Relaxed structures: SnGe4Se4Te

In SnGe4Se4Te, every Ge atom was replaced by Zn, Cd, Hg or Pb. Each began in the structure of SnGe4Se4Te, and the atoms and the lattice relaxed within its symmetry.

SnGe4Se4Te (R3m), relaxed in rVV10 (our DFT code):
{"group": "R3m", "cell": {"a": 4.122, "c": 53.874}, "sites": [["Ge", "3a", 0, 0, 0.2043], ["Ge", "3a", 0, 0, 0.6011], ["Ge", "3a", 0, 0, 0.8075], ["Ge", "3a", 0, 0, 0.9976], ["Se", "3a", 0, 0, 0.1023], ["Se", "3a", 0, 0, 0.2926], ["Se", "3a", 0, 0, 0.4988], ["Se", "3a", 0, 0, 0.8957], ["Sn", "3a", 0, 0, 0.4066], ["Te", "3a", 0, 0, 0.6934]]}

SnGe4Se4Te (R3m), relaxed in optB86b-vdW (VASP):
{"group": "R3m", "cell": {"a": 4.074, "c": 51.57}, "sites": [["Ge", "3a", 0, 0, 0.0036], ["Ge", "3a", 0, 0, 0.1933], ["Ge", "3a", 0, 0, 0.4], ["Ge", "3a", 0, 0, 0.7967], ["Se", "3a", 0, 0, 0.1033], ["Se", "3a", 0, 0, 0.5], ["Se", "3a", 0, 0, 0.7066], ["Se", "3a", 0, 0, 0.8965], ["Sn", "3a", 0, 0, 0.5943], ["Te", "3a", 0, 0, 0.3058]]}

SnZn4Se4Te (R3m), unstable to distortion according to a learned potential, relaxed in r2SCAN+rVV10 (our DFT code):
{"group": "R3m", "cell": {"a": 4.033, "c": 55.856}, "sites": [["Se", "3a", 0, 0, 0.0896], ["Se", "3a", 0, 0, 0.4846], ["Se", "3a", 0, 0, 0.6948], ["Se", "3a", 0, 0, 0.8797], ["Sn", "3a", 0, 0, 0.6018], ["Te", "3a", 0, 0, 0.2995], ["Zn", "3a", 0, 0, 0.0197], ["Zn", "3a", 0, 0, 0.2049], ["Zn", "3a", 0, 0, 0.4153], ["Zn", "3a", 0, 0, 0.8102]]}

SnZn4Se4Te (R3m), unstable to distortion according to a learned potential, relaxed in rVV10 (our DFT code):
{"group": "R3m", "cell": {"a": 4.094, "c": 55.935}, "sites": [["Se", "3a", 0, 0, 0.0903], ["Se", "3a", 0, 0, 0.4864], ["Se", "3a", 0, 0, 0.6946], ["Se", "3a", 0, 0, 0.8822], ["Sn", "3a", 0, 0, 0.6008], ["Te", "3a", 0, 0, 0.2992], ["Zn", "3a", 0, 0, 0.0173], ["Zn", "3a", 0, 0, 0.2053], ["Zn", "3a", 0, 0, 0.4139], ["Zn", "3a", 0, 0, 0.8098]]}

SnCd4Se4Te (R3m), relaxed in r2SCAN+rVV10 (our DFT code) (doubtful: two programs disagree under rVV10):
{"group": "R3m", "cell": {"a": 4.094, "c": 50.18}, "sites": [["Cd", "3a", 0, 0, 0.2007], ["Cd", "3a", 0, 0, 0.597], ["Cd", "3a", 0, 0, 0.8041], ["Cd", "3a", 0, 0, 0.9937], ["Se", "3a", 0, 0, 0.1052], ["Se", "3a", 0, 0, 0.2968], ["Se", "3a", 0, 0, 0.5018], ["Se", "3a", 0, 0, 0.8993], ["Sn", "3a", 0, 0, 0.4034], ["Te", "3a", 0, 0, 0.6979]]}

SnCd4Se4Te (R3m), relaxed in rVV10 (our DFT code) (doubtful: two programs disagree under rVV10):
{"group": "R3m", "cell": {"a": 4.177, "c": 51.219}, "sites": [["Cd", "3a", 0, 0, 0.0064], ["Cd", "3a", 0, 0, 0.1958], ["Cd", "3a", 0, 0, 0.4031], ["Cd", "3a", 0, 0, 0.7993], ["Se", "3a", 0, 0, 0.1007], ["Se", "3a", 0, 0, 0.4983], ["Se", "3a", 0, 0, 0.7029], ["Se", "3a", 0, 0, 0.8949], ["Sn", "3a", 0, 0, 0.5967], ["Te", "3a", 0, 0, 0.302]]}

SnHg4Se4Te (R3m), unstable to distortion according to a learned potential, relaxed in r2SCAN+rVV10 (our DFT code) (doubtful: two programs disagree under rVV10):
{"group": "R3m", "cell": {"a": 4.123, "c": 50.19}, "sites": [["Hg", "3a", 0, 0, 0.0064], ["Hg", "3a", 0, 0, 0.195], ["Hg", "3a", 0, 0, 0.403], ["Hg", "3a", 0, 0, 0.7988], ["Se", "3a", 0, 0, 0.1008], ["Se", "3a", 0, 0, 0.4995], ["Se", "3a", 0, 0, 0.702], ["Se", "3a", 0, 0, 0.8976], ["Sn", "3a", 0, 0, 0.5968], ["Te", "3a", 0, 0, 0.3]]}

SnHg4Se4Te (R3m), unstable to distortion according to a learned potential, relaxed in rVV10 (our DFT code) (doubtful: two programs disagree under rVV10):
{"group": "R3m", "cell": {"a": 4.221, "c": 51.491}, "sites": [["Hg", "3a", 0, 0, 0.0061], ["Hg", "3a", 0, 0, 0.1954], ["Hg", "3a", 0, 0, 0.4028], ["Hg", "3a", 0, 0, 0.799], ["Se", "3a", 0, 0, 0.1008], ["Se", "3a", 0, 0, 0.4996], ["Se", "3a", 0, 0, 0.7019], ["Se", "3a", 0, 0, 0.8976], ["Sn", "3a", 0, 0, 0.5967], ["Te", "3a", 0, 0, 0.3001]]}

SnPb4Se4Te (R3m), relaxed in rVV10 (our DFT code) (doubtful: two programs disagree under rVV10):
{"group": "R3m", "cell": {"a": 4.446, "c": 54.436}, "sites": [["Pb", "3a", 0, 0, 0.1997], ["Pb", "3a", 0, 0, 0.5986], ["Pb", "3a", 0, 0, 0.8008], ["Pb", "3a", 0, 0, 0.9975], ["Se", "3a", 0, 0, 0.101], ["Se", "3a", 0, 0, 0.2982], ["Se", "3a", 0, 0, 0.5001], ["Se", "3a", 0, 0, 0.8992], ["Sn", "3a", 0, 0, 0.4035], ["Te", "3a", 0, 0, 0.7014]]}

SnPb4Se4Te (R3m), relaxed in optB86b-vdW (VASP):
{"group": "R3m", "cell": {"a": 4.379, "c": 53.612}, "sites": [["Pb", "3a", 0, 0, 0.0025], ["Pb", "3a", 0, 0, 0.1993], ["Pb", "3a", 0, 0, 0.4014], ["Pb", "3a", 0, 0, 0.8004], ["Se", "3a", 0, 0, 0.1009], ["Se", "3a", 0, 0, 0.5], ["Se", "3a", 0, 0, 0.7018], ["Se", "3a", 0, 0, 0.8991], ["Sn", "3a", 0, 0, 0.5964], ["Te", "3a", 0, 0, 0.2984]]}

SnPb4Se4Te (R3m), relaxed in LDA (CP2K):
{"group": "R3m", "cell": {"a": 4.281, "c": 52.382}, "sites": [["Pb", "3a", 0, 0, 0.2], ["Pb", "3a", 0, 0, 0.5988], ["Pb", "3a", 0, 0, 0.8013], ["Pb", "3a", 0, 0, 0.9975], ["Se", "3a", 0, 0, 0.1009], ["Se", "3a", 0, 0, 0.2977], ["Se", "3a", 0, 0, 0.4999], ["Se", "3a", 0, 0, 0.8988], ["Sn", "3a", 0, 0, 0.4039], ["Te", "3a", 0, 0, 0.7011]]}

SnCd4Se4Te (R3m), held on the lattice of SnGe4Se4Te, relaxed in rVV10 (our DFT code) (doubtful: two programs disagree under rVV10):
{"group": "R3m", "cell": {"a": 4.121, "c": 53.871}, "sites": [["Cd", "3a", 0, 0, 0.0064], ["Cd", "3a", 0, 0, 0.1959], ["Cd", "3a", 0, 0, 0.4031], ["Cd", "3a", 0, 0, 0.7994], ["Se", "3a", 0, 0, 0.1006], ["Se", "3a", 0, 0, 0.4983], ["Se", "3a", 0, 0, 0.7028], ["Se", "3a", 0, 0, 0.8948], ["Sn", "3a", 0, 0, 0.5968], ["Te", "3a", 0, 0, 0.3019]]}
